Relaxed structures: MgCNi3

In MgCNi3, every C atom was replaced by B or Si. Each began in the structure of MgCNi3, and the atoms and the lattice relaxed within its symmetry.

MgCNi3 (Pm-3m), relaxed in revPBE (GPAW):
{"group": "Pm-3m", "cell": {"a": 3.842}, "sites": [["C", "1b", 0.5, 0.5, 0.5], ["Mg", "1a", 0, 0, 0], ["Ni", "3c", 0, 0.5, 0.5]]}

MgCNi3 (Pm-3m), relaxed in revTPSS (VASP):
{"group": "Pm-3m", "cell": {"a": 3.776}, "sites": [["C", "1b", 0.5, 0.5, 0.5], ["Mg", "1a", 0, 0, 0], ["Ni", "3c", 0, 0.5, 0.5]]}

MgCNi3 (Pm-3m), relaxed in vdW-DF2 (SIESTA):
{"group": "Pm-3m", "cell": {"a": 3.908}, "sites": [["C", "1b", 0.5, 0.5, 0.5], ["Mg", "1a", 0, 0, 0], ["Ni", "3c", 0, 0.5, 0.5]]}

MgBNi3 (Pm-3m), relaxed in PBE (VASP):
{"group": "Pm-3m", "cell": {"a": 3.867}, "sites": [["B", "1b", 0.5, 0.5, 0.5], ["Mg", "1a", 0, 0, 0], ["Ni", "3c", 0, 0.5, 0.5]]}

MgBNi3 (Pm-3m), relaxed in revPBE (GPAW):
{"group": "Pm-3m", "cell": {"a": 3.891}, "sites": [["B", "1b", 0.5, 0.5, 0.5], ["Mg", "1a", 0, 0, 0], ["Ni", "3c", 0, 0.5, 0.5]]}

MgBNi3 (Pm-3m), relaxed in revTPSS (VASP):
{"group": "Pm-3m", "cell": {"a": 3.819}, "sites": [["B", "1b", 0.5, 0.5, 0.5], ["Mg", "1a", 0, 0, 0], ["Ni", "3c", 0, 0.5, 0.5]]}

MgBNi3 (Pm-3m), relaxed in vdW-DF2 (SIESTA):
{"group": "Pm-3m", "cell": {"a": 3.948}, "sites": [["B", "1b", 0.5, 0.5, 0.5], ["Mg", "1a", 0, 0, 0], ["Ni", "3c", 0, 0.5, 0.5]]}

MgSiNi3 (Pm-3m), unstable to distortion according to a learned potential, relaxed in revPBE (GPAW):
{"group": "Pm-3m", "cell": {"a": 4.264}, "sites": [["Mg", "1a", 0, 0, 0], ["Ni", "3c", 0, 0.5, 0.5], ["Si", "1b", 0.5, 0.5, 0.5]]}

MgSiNi3 (Pm-3m), unstable to distortion according to a learned potential, relaxed in revTPSS (VASP):
{"group": "Pm-3m", "cell": {"a": 4.174}, "sites": [["Mg", "1a", 0, 0, 0], ["Ni", "3c", 0, 0.5, 0.5], ["Si", "1b", 0.5, 0.5, 0.5]]}

MgSiNi3 (Pm-3m), unstable to distortion according to a learned potential, relaxed in vdW-DF2 (SIESTA):
{"group": "Pm-3m", "cell": {"a": 4.329}, "sites": [["Mg", "1a", 0, 0, 0], ["Ni", "3c", 0, 0.5, 0.5], ["Si", "1b", 0.5, 0.5, 0.5]]}

MgBNi3 (Pm-3m), held on the lattice of MgCNi3, spin-polarized, relaxed in PBE (VASP):
{"group": "Pm-3m", "cell": {"a": 3.82}, "sites": [["B", "1b", 0.5, 0.5, 0.5], ["Mg", "1a", 0, 0, 0], ["Ni", "3c", 0, 0.5, 0.5]]}

MgBNi3 (Pm-3m), held on the lattice of MgCNi3, spin-polarized, relaxed in revPBE (GPAW):
{"group": "Pm-3m", "cell": {"a": 3.842}, "sites": [["B", "1b", 0.5, 0.5, 0.5], ["Mg", "1a", 0, 0, 0], ["Ni", "3c", 0, 0.5, 0.5]]}

MgBNi3 (Pm-3m), held on the lattice of MgCNi3, spin-polarized, relaxed in revTPSS (VASP):
{"group": "Pm-3m", "cell": {"a": 3.777}, "sites": [["B", "1b", 0.5, 0.5, 0.5], ["Mg", "1a", 0, 0, 0], ["Ni", "3c", 0, 0.5, 0.5]]}

MgBNi3 (Pm-3m), held on the lattice of MgCNi3, spin-polarized, relaxed in vdW-DF2 (SIESTA):
{"group": "Pm-3m", "cell": {"a": 3.908}, "sites": [["B", "1b", 0.5, 0.5, 0.5], ["Mg", "1a", 0, 0, 0], ["Ni", "3c", 0, 0.5, 0.5]]}
